Relaxed structures: AlIn3N4

In AlIn3N4, one Al atom in 4 was replaced by Fe, Ge or Cd. All runs used one cell of 32 atoms, in which the atoms and the lattice relaxed.

AlIn3N4 (P-43m), relaxed in r2SCAN+rVV10:
{"group": "P-43m", "cell": {"a": 4.822}, "sites": [["Al", "1a", 0, 0, 0], ["In", "3c", 0, 0.5, 0.5], ["N", "4e", 0.229, 0.229, 0.771]]}

Fe substituting for Al in AlIn3N4 (P-43m), 1 in 4, spin-polarized, relaxed in r2SCAN:
{"group": "I-43m", "cell": {"a": 9.692}, "sites": [["Al", "6b", 0, 0, 0.5], ["Fe", "2a", 0, 0, 0], ["In", "24g", 0.0005, 0.251, 0.251], ["N", "8c", 0.1183, 0.1183, 0.8817], ["N", "24g", 0.114, 0.114, 0.3853]]}

Fe substituting for Al in AlIn3N4 (P-43m), 1 in 4, spin-polarized, relaxed in PBEsol:
{"group": "I-43m", "cell": {"a": 9.673}, "sites": [["Al", "6b", 0, 0, 0.5], ["Fe", "2a", 0, 0, 0], ["In", "24g", 0.0004, 0.2508, 0.2508], ["N", "8c", 0.1169, 0.1169, 0.8831], ["N", "24g", 0.1143, 0.1143, 0.3849]]}

Fe substituting for Al in AlIn3N4 (P-43m), 1 in 4, spin-polarized, relaxed in r2SCAN+rVV10:
{"group": "I-43m", "cell": {"a": 9.668}, "sites": [["Al", "6b", 0, 0, 0.5], ["Fe", "2a", 0, 0, 0], ["In", "24g", 0.0005, 0.251, 0.251], ["N", "8c", 0.1182, 0.1182, 0.8818], ["N", "24g", 0.114, 0.114, 0.3853]]}

Ge substituting for Al in AlIn3N4 (P-43m), 1 in 4, relaxed in r2SCAN:
{"group": "I-43m", "cell": {"a": 9.696}, "sites": [["Al", "6b", 0, 0, 0.5], ["Ge", "2a", 0, 0, 0], ["In", "24g", 0.0015, 0.251, 0.251], ["N", "8c", 0.1132, 0.1132, 0.8868], ["N", "24g", 0.1143, 0.1143, 0.3855]]}

Ge substituting for Al in AlIn3N4 (P-43m), 1 in 4, relaxed in PBEsol:
{"group": "I-43m", "cell": {"a": 9.681}, "sites": [["Al", "6b", 0, 0, 0.5], ["Ge", "2a", 0, 0, 0], ["In", "24g", 0.0016, 0.251, 0.251], ["N", "8c", 0.1136, 0.1136, 0.8864], ["N", "24g", 0.1146, 0.1146, 0.3852]]}

Ge substituting for Al in AlIn3N4 (P-43m), 1 in 4, relaxed in r2SCAN+rVV10:
{"group": "I-43m", "cell": {"a": 9.672}, "sites": [["Al", "6b", 0, 0, 0.5], ["Ge", "2a", 0, 0, 0], ["In", "24g", 0.0015, 0.251, 0.251], ["N", "8c", 0.1132, 0.1132, 0.8868], ["N", "24g", 0.1143, 0.1143, 0.3854]]}

Cd substituting for Al in AlIn3N4 (P-43m), 1 in 4, relaxed in r2SCAN:
{"group": "I-43m", "cell": {"a": 9.758}, "sites": [["Al", "6b", 0, 0, 0.5], ["Cd", "2a", 0, 0, 0], ["In", "24g", 0.0011, 0.2534, 0.2534], ["N", "8c", 0.1327, 0.1327, 0.8673], ["N", "24g", 0.1128, 0.1128, 0.385]]}

Cd substituting for Al in AlIn3N4 (P-43m), 1 in 4, relaxed in PBEsol:
{"group": "I-43m", "cell": {"a": 9.738}, "sites": [["Al", "6b", 0, 0, 0.5], ["Cd", "2a", 0, 0, 0], ["In", "24g", 0.001, 0.2532, 0.2532], ["N", "8c", 0.1319, 0.1319, 0.8681], ["N", "24g", 0.1132, 0.1132, 0.3846]]}

Cd substituting for Al in AlIn3N4 (P-43m), 1 in 4, relaxed in r2SCAN+rVV10:
{"group": "I-43m", "cell": {"a": 9.733}, "sites": [["Al", "6b", 0, 0, 0.5], ["Cd", "2a", 0, 0, 0], ["In", "24g", 0.0013, 0.2533, 0.2533], ["N", "8c", 0.1326, 0.1326, 0.8674], ["N", "24g", 0.1128, 0.1128, 0.385]]}
